Relaxed structures: Pb2HfTiO6

In Pb2HfTiO6, one Ti atom in 4 was replaced by V, Fe or Nb. All runs used one cell of 40 atoms, in which the atoms and the lattice relaxed.

V substituting for Ti in Pb2HfTiO6 (Pmm2), 1 in 4, spin-polarized, relaxed in PBEsol:
{"group": "Fmm2", "cell": {"a": 15.824, "b": 16.035, "c": 8.45}, "sites": [["Hf", "8b", 0.25, 0.25, 0.4505], ["Hf", "8d", 0.2495, 0, 0.4518], ["O", "4a", 0, 0, 0.2421], ["O", "4a", 0, 0, 0.7344], ["O", "8b", 0.25, 0.25, 0.2174], ["O", "8c", 0, 0.1237, 0.4837], ["O", "8c", 0, 0.1247, 0.9862], ["O", "8c", 0, 0.2496, 0.235], ["O", "8d", 0.1189, 0, 0.4882], ["O", "8d", 0.1195, 0, 0.9908], ["O", "8d", 0.2476, 0, 0.7185], ["O", "16e", 0.1198, 0.2499, 0.9882], ["O", "16e", 0.2493, 0.1251, 0.9899], ["Pb", "16e", 0.1206, 0.1231, 0.6703], ["Pb", "16e", 0.1216, 0.1274, 0.1695], ["Ti", "4a", 0, 0, 0.9424], ["Ti", "8c", 0, 0.2482, 0.4433], ["V", "4a", 0, 0, 0.4394]]}

Fe substituting for Ti in Pb2HfTiO6 (Pmm2), 1 in 4, spin-polarized, relaxed in PBEsol:
{"group": "Fmm2", "cell": {"a": 15.775, "b": 16.201, "c": 8.347}, "sites": [["Fe", "4a", 0, 0, 0.5385], ["Hf", "8b", 0.25, 0.25, 0.0461], ["Hf", "8d", 0.2486, 0, 0.5474], ["O", "4a", 0, 0, 0.2825], ["O", "4a", 0, 0, 0.7464], ["O", "8b", 0.25, 0.25, 0.2832], ["O", "8c", 0, 0.1193, 0.0171], ["O", "8c", 0, 0.1336, 0.5066], ["O", "8c", 0, 0.2449, 0.7667], ["O", "8d", 0.1148, 0, 0.5177], ["O", "8d", 0.1206, 0, 0.0177], ["O", "8d", 0.2483, 0, 0.2851], ["O", "16e", 0.1199, 0.2427, 0.0117], ["O", "16e", 0.2426, 0.1248, 0.5159], ["Pb", "16e", 0.1175, 0.1224, 0.826], ["Pb", "16e", 0.1219, 0.1284, 0.3264], ["Ti", "4a", 0, 0, 0.0696], ["Ti", "8c", 0, 0.2486, 0.5537]]}

Nb substituting for Ti in Pb2HfTiO6 (Pmm2), 1 in 4, spin-polarized, relaxed in PBEsol:
{"group": "Fmm2", "cell": {"a": 15.999, "b": 16.126, "c": 8.383}, "sites": [["Hf", "8b", 0.25, 0.25, 0.0469], ["Hf", "8d", 0.2487, 0, 0.0453], ["Nb", "4a", 0, 0, 0.5485], ["O", "4a", 0, 0, 0.2729], ["O", "4a", 0, 0, 0.7678], ["O", "8b", 0.25, 0.25, 0.2827], ["O", "8c", 0, 0.1248, 0.0184], ["O", "8c", 0, 0.125, 0.5146], ["O", "8c", 0, 0.2499, 0.7674], ["O", "8d", 0.1195, 0, 0.0145], ["O", "8d", 0.122, 0, 0.5087], ["O", "8d", 0.2487, 0, 0.7809], ["O", "16e", 0.1206, 0.2499, 0.0125], ["O", "16e", 0.2496, 0.1252, 0.0105], ["Pb", "16e", 0.1207, 0.1256, 0.8323], ["Pb", "16e", 0.1239, 0.1291, 0.3248], ["Ti", "4a", 0, 0, 0.0605], ["Ti", "8c", 0, 0.2492, 0.0555]]}
